Co6MoSi6 (P6/mmm)

The starting structure is that of TiCo6Ge6 (P6/mmm), with Ge replaced by Si and Ti replaced by Mo.

We optimised the atoms and lattice with plane-wave PBE, keeping the symmetry. We then ran r2SCAN on the result. For comparison we relaxed it with the machine-learned potential PET-OMat-S.

Computing times, on virtual CPUs of a shared Intel Xeon (Granite Rapids) server
Method | k-points | One run
PBE | 8×8×4 | 56 s on 1 CPU
r2SCAN | 8×8×4 | 34 s on 1 CPU
PET-OMat-S | n/a | under 1 s on 1 CPU
One run is the wall time to compute the 13-atom cell from scratch, at fixed geometry with those k-points, plus any analysis of its bands, orbitals and charges, which differs between methods.

The density of states is a broadened average over interpolated bands, and can be 20% or more from the value at the Fermi level itself. The properties listed below are for a state with no moment on Co.

Property | PBE | PET-OMat-S | r2SCAN
Formation energy (eV/atom) | −0.465 | −0.461 | n/a
Volume per atom (Å³) | 11.64 | 11.68 | n/a
Bulk modulus (GPa) | 219 | 214 | n/a
Density of states within 0.4 eV of E_F (states/eV per atom) | 0.66 | n/a | 0.55
Shear modulus (GPa) | 137 | 136 | n/a
Highest phonon at Γ (cm⁻¹) | 483 | 494 | n/a

It has no band gap in PBE, and the states at the Fermi level are mainly Co d.

At 0 K, PBE finds it unstable, with imaginary vibration at the zone centre (down to 87i cm⁻¹).

The crystal is hexagonal (P6/mmm). Its primitive cell in extended XYZ format, in Å:
13
Lattice="4.8332 0 0 -2.4166 4.1857 0 0 0 7.4808" pbc="T T T"
Si 2.417 1.395 0
Si 0 2.79 0
Si 2.417 1.395 3.74
Si 0 2.79 3.74
Si 0 0 4.957
Si 0 0 2.524
Co 1.208 2.093 5.611
Co 2.417 0 5.611
Co -1.208 2.093 5.611
Co 1.208 2.093 1.869
Co 2.417 0 1.869
Co -1.208 2.093 1.869
Mo 0 0 0